Magnetic moments of La3YV4O16 (C222)

The starting structure is that of Gd3YV4O16 (C222), with Gd replaced by La.

VASP relaxed the atoms and the lattice in PBE+U, with PBE PAW potentials (O, V_pv, Y_sv, La), a 520 eV cutoff, Gaussian smearing of 0.05 eV, U = 3.25 eV on V d and 4×4×2 k-points along the computed cell's own vectors. r2SCAN was run once at that geometry, with no U, from the same starting spins. The spins are collinear and spin–orbit coupling is left out, so no moment has an orbital part. An atom's moment is the part within a sphere round it, so the atoms' moments needn't add up to the cell's.

Computing times, on virtual CPUs of a shared server
Method | k-points | Work | Runs | Total CPU time
PBE+U (VASP) | 4×4×2 | 1 cell of 24 atoms, relaxed | 4 | 2.7 h
r2SCAN (VASP) | 4×4×2 | 1 cell of 24 atoms, fixed geometry | 1 | 97 min
A total includes any relaxation, mostly from another method's geometry, and further runs for band edges, spin states, other properties or references, whose cells and meshes can differ.

The PBE+U formation energy is against the pure elements, each relaxed by the same method but with no U on V. It includes the fitted corrections of Wang et al. (2021) that the Materials Project uses: −0.687 eV for each O and −1.700 eV for each V. In a test on known compounds, such values lay typically 0.05 eV per atom from measured enthalpies, and over 0.18 in one case of ten. It doesn't show whether the crystal is stable against other compounds.

Net spin moment of the 24-atom cell: PBE+U gives 0.00 μB, r2SCAN gives 0.01 μB
Formation energy: PBE+U gives −3.218 eV/atom
Volume: PBE+U gives 15.14 Å³ per atom

In PBE+U the state given has no atom with a moment of 0.1 μB or more, and a gap at the computed k-points. Its spins started with sizes of 3 μB on V. The crystal was first relaxed from a start with parallel spins, and two other patterns of signs were then tried at that geometry. Both ended with much the same moments as the first. An order that wasn't tried may lie lower. The relaxation kept the symmetry of the atoms and their starting spins. Any distortions of under 0.02 Å were then averaged out.

The crystal is orthorhombic, C222 (No. 21), with a = 6.543 Å, b = 10.506 Å, c = 10.573 Å. These and the sites are of the conventional cell, and the computed one has 24 atoms.

Element | Site | Position | Spin moment in PBE+U (μB) | Spin moment in r2SCAN (μB)
O | 8l | 0.0821, 0.1565, 0.3493 | 0.00 | 0.00
O | 8l | 0.0817, 0.3390, 0.1682 | 0.00 | 0.00
O | 8l | 0.3246, 0.0880, 0.5881 | 0.00 | 0.00
O | 8l | 0.3293, 0.5901, 0.0891 | 0.00 | 0.00
V | 4k | 1/4, 1/4, 0.2601 | 0.00 | 0.00
V | 2c | 0, 1/2, 1/2 | 0.00 | 0.00
V | 2a | 0, 0, 0 | 0.00 | 0.00
Y | 2d | 0, 0, 1/2 | 0.00 | 0.00
La | 2b | 0, 1/2, 0 | 0.00 | 0.00
La | 4k | 1/4, 1/4, 0.7452 | 0.00 | 0.00